Relaxed structures: RbKNb2O6

The amount of N in RbKNb2O6 was varied, by putting it in place of one O atom (site 4 of 4) in cells of 20 and 10 atoms. In each cell the atoms and the lattice relaxed.

N substituting for O (site 4 of 4) in RbKNb2O6 (Amm2), 8.33% N, spin-polarized, relaxed in PBEsol (Quantum ESPRESSO):
{"group": "Imm2", "cell": {"a": 7.638, "b": 7.694, "c": 10.473}, "sites": [["K", "4d", 0, 0.2492, 0.0387], ["N", "2a", 0, 0, 0.7212], ["Nb", "4c", 0.2442, 0.5, 0.7749], ["Nb", "4c", 0.2499, 0, 0.7812], ["O", "2a", 0, 0, 0.2392], ["O", "2b", 0, 0.5, 0.2311], ["O", "2b", 0, 0.5, 0.7172], ["O", "4c", 0.2294, 0.5, 0.944], ["O", "4c", 0.2412, 0, 0.9526], ["O", "8e", 0.2464, 0.2486, 0.735], ["Rb", "4d", 0, 0.246, 0.519]]}

N substituting for O (site 4 of 4) in RbKNb2O6 (Amm2), 16.7% N, spin-polarized, relaxed in PBEsol (Quantum ESPRESSO):
10
Lattice="3.8346 0 0 0 3.7681 5.5284 0 -3.7681 5.5284" pbc="T T T"
O 1.917 -1.827 2.895
O 1.917 1.827 2.895
N 0 0 3.112
Rb 1.917 0 5.251
O 0 -1.963 6.16
O 0 1.963 6.16
Nb 0 -1.895 7.949
Nb 0 1.895 7.949
O 0 0 8.544
K 1.917 0 10.62
